Relaxed structures: WMo

A uniaxial stress strained WMo along [010]. Positive strain is tensile. Indices refer to the conventional cell of the ordered crystal (Ama2). On the cubic axes of the simpler crystal in which Mo and W aren't told apart, [010] is of the type <110>. The atoms and the rest of the lattice relaxed, so that the only stress is the imposed one.

WMo (Ama2), relaxed in r2SCAN (VASP):
{"group": "Ama2", "cell": {"a": 5.034, "b": 7.146, "c": 7.148}, "sites": [["Mo", "4a", 0, 0, 0.4991], ["Mo", "4b", 0.25, 0.3745, 0.3755], ["W", "4b", 0.25, 0.1244, 0.1254], ["W", "4b", 0.25, 0.2494, 0.75]]}

WMo (Ama2), relaxed in PBE (VASP):
{"group": "Ama2", "cell": {"a": 5.051, "b": 7.172, "c": 7.174}, "sites": [["Mo", "4a", 0, 0, 0.499], ["Mo", "4b", 0.25, 0.3745, 0.3755], ["W", "4b", 0.25, 0.1244, 0.1254], ["W", "4b", 0.25, 0.2492, 0.75]]}

WMo (Ama2), -1.2% uniaxial strain along [010], relaxed in r2SCAN (VASP):
{"group": "Ama2", "cell": {"a": 5.041, "b": 7.06, "c": 7.198}, "sites": [["Mo", "4a", 0, 0, 0.4991], ["Mo", "4b", 0.25, 0.3749, 0.3752], ["W", "4b", 0.25, 0.1241, 0.1257], ["W", "4b", 0.25, 0.2493, 0.75]]}

WMo (Ama2), -1.2% uniaxial strain along [010], relaxed in PBE (VASP):
{"group": "Ama2", "cell": {"a": 5.058, "b": 7.086, "c": 7.224}, "sites": [["Mo", "4a", 0, 0, 0.499], ["Mo", "4b", 0.25, 0.3747, 0.3753], ["W", "4b", 0.25, 0.1243, 0.1256], ["W", "4b", 0.25, 0.2491, 0.75]]}

WMo (Ama2), +1.2% uniaxial strain along [010], relaxed in r2SCAN (VASP):
{"group": "Ama2", "cell": {"a": 5.027, "b": 7.232, "c": 7.1}, "sites": [["Mo", "4a", 0, 0, 0.4991], ["Mo", "4b", 0.25, 0.3741, 0.3758], ["W", "4b", 0.25, 0.1246, 0.1251], ["W", "4b", 0.25, 0.2496, 0.75]]}

WMo (Ama2), +1.2% uniaxial strain along [010], relaxed in PBE (VASP):
{"group": "Ama2", "cell": {"a": 5.044, "b": 7.258, "c": 7.126}, "sites": [["Mo", "4a", 0, 0, 0.499], ["Mo", "4b", 0.25, 0.3742, 0.3758], ["W", "4b", 0.25, 0.1245, 0.1252], ["W", "4b", 0.25, 0.2493, 0.75]]}

WMo (Ama2), +2.4% uniaxial strain along [010], relaxed in r2SCAN (VASP):
{"group": "Ama2", "cell": {"a": 5.019, "b": 7.318, "c": 7.055}, "sites": [["Mo", "4a", 0, 0, 0.4991], ["Mo", "4b", 0.25, 0.3738, 0.3762], ["W", "4b", 0.25, 0.1248, 0.1248], ["W", "4b", 0.25, 0.2496, 0.7499]]}

WMo (Ama2), +2.4% uniaxial strain along [010], relaxed in PBE (VASP):
{"group": "Ama2", "cell": {"a": 5.036, "b": 7.344, "c": 7.08}, "sites": [["Mo", "4a", 0, 0, 0.499], ["Mo", "4b", 0.25, 0.3739, 0.376], ["W", "4b", 0.25, 0.1246, 0.125], ["W", "4b", 0.25, 0.2495, 0.7499]]}

WMo (Ama2), +2.4% uniaxial strain along [010], other dimensions held, relaxed in r2SCAN (VASP):
{"group": "Ama2", "cell": {"a": 5.034, "b": 7.318, "c": 7.148}, "sites": [["Mo", "4a", 0, 0, 0.4991], ["Mo", "4b", 0.25, 0.3739, 0.376], ["W", "4b", 0.25, 0.1246, 0.1249], ["W", "4b", 0.25, 0.2496, 0.75]]}

WMo (Ama2), +2.4% uniaxial strain along [010], other dimensions held, relaxed in PBE (VASP):
{"group": "Ama2", "cell": {"a": 5.051, "b": 7.344, "c": 7.174}, "sites": [["Mo", "4a", 0, 0, 0.499], ["Mo", "4b", 0.25, 0.374, 0.3759], ["W", "4b", 0.25, 0.1244, 0.1251], ["W", "4b", 0.25, 0.2495, 0.75]]}
